Relaxed structures: C20Br14N4

In C20Br14N4 at 3 GPa, every Br atom was replaced by F or Cl. Each began in the structure of C20Br14N4, and the atoms and the lattice relaxed at 3 GPa within its symmetry.

C20Br14N4 (P-1), at 3 GPa, relaxed in HSE06+D3 (VASP):
{"group": "P-1", "cell": {"a": 8.229, "b": 8.318, "c": 10.855, "alpha": 67.96, "beta": 69.39, "gamma": 86.69}, "sites": [["Br", "2i", 0.0287, 0.8231, 0.6435], ["Br", "2i", 0.1722, 0.1635, 0.9758], ["Br", "2i", 0.1875, 0.6565, 0.9306], ["Br", "2i", 0.2828, 0.0928, 0.6906], ["Br", "2i", 0.3336, 0.9373, 0.2265], ["Br", "2i", 0.4121, 0.6125, 0.602], ["Br", "2i", 0.4206, 0.5861, 0.1264], ["C", "2i", 0.0637, 0.3712, 0.6023], ["C", "2i", 0.0657, 0.271, 0.8428], ["C", "2i", 0.0891, 0.5411, 0.3545], ["C", "2i", 0.091, 0.6514, 0.1139], ["C", "2i", 0.1253, 0.2591, 0.7114], ["C", "2i", 0.1437, 0.4106, 0.4552], ["C", "2i", 0.179, 0.5856, 0.2054], ["C", "2i", 0.1942, 0.1889, 0.3523], ["C", "2i", 0.3301, 0.1, 0.3052], ["C", "2i", 0.4271, 0.2659, 0.3766], ["N", "2i", 0.2558, 0.2961, 0.4016], ["N", "2i", 0.4731, 0.148, 0.3221]]}

C20Br14N4 (P-1), at 3 GPa, relaxed in LDA (CP2K):
{"group": "P-1", "cell": {"a": 8.046, "b": 8.096, "c": 10.658, "alpha": 109.24, "beta": 111.64, "gamma": 91.87}, "sites": [["Br", "2i", 0.1466, 0.8347, 0.9891], ["Br", "2i", 0.1512, 0.6665, 0.2247], ["Br", "2i", 0.2107, 0.6017, 0.6066], ["Br", "2i", 0.2109, 0.289, 0.303], ["Br", "2i", 0.2903, 0.4302, 0.8771], ["Br", "2i", 0.4279, 0.1942, 0.0761], ["Br", "2i", 0.4766, 0.9685, 0.6462], ["C", "2i", 0.0228, 0.0647, 0.3945], ["C", "2i", 0.0234, 0.1247, 0.283], ["C", "2i", 0.107, 0.0903, 0.6473], ["C", "2i", 0.1207, 0.9391, 0.8506], ["C", "2i", 0.1333, 0.1459, 0.5434], ["C", "2i", 0.2128, 0.1822, 0.7975], ["C", "2i", 0.2411, 0.0952, 0.8918], ["C", "2i", 0.3567, 0.4305, 0.6181], ["C", "2i", 0.3995, 0.6688, 0.3061], ["C", "2i", 0.4633, 0.1948, 0.6476], ["N", "2i", 0.3025, 0.2573, 0.5952], ["N", "2i", 0.4671, 0.5249, 0.3262]]}

C20Cl14N4 (P-1), at 3 GPa, relaxed in HSE06+D3 (VASP):
{"group": "P-1", "cell": {"a": 7.526, "b": 8.101, "c": 10.237, "alpha": 107.98, "beta": 105.26, "gamma": 91.32}, "sites": [["C", "2i", 0.0552, 0.2762, 0.1392], ["C", "2i", 0.0599, 0.3743, 0.3902], ["C", "2i", 0.093, 0.5288, 0.6448], ["C", "2i", 0.1093, 0.6466, 0.8969], ["C", "2i", 0.122, 0.2662, 0.2744], ["C", "2i", 0.1433, 0.4008, 0.5365], ["C", "2i", 0.1816, 0.1692, 0.6441], ["C", "2i", 0.191, 0.5667, 0.7931], ["C", "2i", 0.3227, 0.0817, 0.6919], ["C", "2i", 0.4353, 0.2483, 0.6026], ["Cl", "2i", 0.0382, 0.8427, 0.3532], ["Cl", "2i", 0.1542, 0.1784, 0.0092], ["Cl", "2i", 0.215, 0.6769, 0.0708], ["Cl", "2i", 0.2816, 0.1262, 0.2929], ["Cl", "2i", 0.3178, 0.9335, 0.7759], ["Cl", "2i", 0.4067, 0.639, 0.4341], ["Cl", "2i", 0.4176, 0.5376, 0.849], ["N", "2i", 0.2532, 0.2773, 0.5832], ["N", "2i", 0.4786, 0.1306, 0.664]]}

C20Cl14N4 (P-1), at 3 GPa, relaxed in LDA (CP2K):
{"group": "P-1", "cell": {"a": 7.392, "b": 7.766, "c": 10.15, "alpha": 108.99, "beta": 105.32, "gamma": 92.82}, "sites": [["C", "2i", 0.0502, 0.2751, 0.131], ["C", "2i", 0.0593, 0.3724, 0.386], ["C", "2i", 0.0956, 0.5284, 0.6462], ["C", "2i", 0.1146, 0.6454, 0.9024], ["C", "2i", 0.1202, 0.264, 0.2672], ["C", "2i", 0.1455, 0.3982, 0.5336], ["C", "2i", 0.1836, 0.1629, 0.6439], ["C", "2i", 0.1965, 0.5662, 0.7953], ["C", "2i", 0.3273, 0.0758, 0.6936], ["C", "2i", 0.4404, 0.2417, 0.5962], ["Cl", "2i", 0.0393, 0.8502, 0.3496], ["Cl", "2i", 0.1484, 0.1743, 0.9974], ["Cl", "2i", 0.2235, 0.6738, 0.0784], ["Cl", "2i", 0.2851, 0.1231, 0.283], ["Cl", "2i", 0.323, 0.9289, 0.7844], ["Cl", "2i", 0.3953, 0.6407, 0.4408], ["Cl", "2i", 0.4283, 0.5395, 0.851], ["N", "2i", 0.255, 0.2702, 0.5776], ["N", "2i", 0.484, 0.1236, 0.6615]]}
